Monoclinic HfNbC from first principles

This crystal was modelled from Nb2C (P-3m1) by replacing 50% of the Nb by Hf in an ordered pattern.

The DFT code relaxed the cell in PBEsol, with the DFT code's soft PAW datasets, plane waves to 420 eV, Gaussian smearing of 0.1 eV. A copy was also relaxed with the hybrid HSE06, the machine-learned potential PET-OMat-S and r2SCAN.

Computing times, on virtual CPUs of a shared AMD EPYC server
Method | k-points | One run
PBEsol | 7×7×7 | 3.3 min on 1 CPU
r2SCAN | 7×7×7 | 2.1 min on 1 CPU
HSE06 | 7×7×7 | 3.9 min on 8 CPUs
PET-OMat-S | n/a | under 1 s on 1 CPU
One run is the wall time to compute the 9-atom cell from scratch, at fixed geometry with those k-points, plus any analysis of its bands, orbitals and charges, which differs between methods.

The formation energy's elemental references include diamond-cubic C. HSE06 tends to make a metal's bands too wide and its moments too large, so a GGA is often nearer to measurement. The density of states is a broadened average over interpolated bands, and can be 20% or more from the value at the Fermi level itself.

data_HfNbC
_symmetry_space_group_name_H-M 'Cm'
_symmetry_Int_Tables_number 8
_cell_length_a 5.527
_cell_length_b 9.426
_cell_length_c 5.099
_cell_angle_alpha 90
_cell_angle_beta 92.16
_cell_angle_gamma 90
loop_
_atom_site_label
_atom_site_fract_x
_atom_site_fract_y
_atom_site_fract_z
C1 0.3371 0.3332 0.0029
C2 0.326 0 0.0021
Hf1 0.4909 0.1677 0.7464
Nb1 0.9929 0 0.762
Hf2 0.6755 0 0.2545
Nb2 0.1748 0.1663 0.2414

Property | Method and value
Formation energy (eV/atom) | PBEsol gives −0.603, HSE06 gives −0.669, PET-OMat-S gives −0.587, r2SCAN gives −0.677
Volume per atom (Å³) | PBEsol gives 14.75, HSE06 gives 15.02, PET-OMat-S gives 15.31, r2SCAN gives 15.10
Density of states within 0.4 eV of E_F (states/eV per atom) | PBEsol gives 0.68, HSE06 gives 0.51, r2SCAN gives 0.63

It has no band gap in PBEsol, and the states at the Fermi level are mainly Nb d and Hf d. It has none in HSE06 either.

At 0 K, PBEsol finds it unstable against strain.